Relaxed structures: K2SnCl6

The crystal structure of K2SnCl6 was changed from Fm-3m to P21/c or P4/mnc. The composition was held, and the atoms and the lattice relaxed within each structure's symmetry.

K2SnCl6 (Fm-3m), unstable to distortion according to a learned potential, relaxed in PBE (GPAW):
{"group": "Fm-3m", "cell": {"a": 10.206}, "sites": [["Cl", "24e", 0, 0, 0.2414], ["K", "8c", 0.25, 0.25, 0.25], ["Sn", "4a", 0, 0, 0]]}

K2SnCl6 (P21/c), relaxed in PBE (GPAW):
{"group": "P2_1/c", "cell": {"a": 7.226, "b": 7.6, "c": 12.316, "beta": 124.96}, "sites": [["Cl", "4e", 0.1604, 0.5139, 0.7384], ["Cl", "4e", 0.2176, 0.2274, 0.5373], ["Cl", "4e", 0.3191, 0.6804, 0.5396], ["K", "4e", 0.2688, 0.5707, 0.2504], ["Sn", "2a", 0, 0, 0]]}

K2SnCl6 (P4/mnc), unstable to distortion according to a learned potential, relaxed in PBE (GPAW):
{"group": "P4/mnc", "cell": {"a": 7.157, "c": 10.492}, "sites": [["Cl", "4e", 0, 0, 0.2358], ["Cl", "8h", 0.1886, 0.7115, 0], ["K", "4d", 0, 0.5, 0.25], ["Sn", "2a", 0, 0, 0]]}
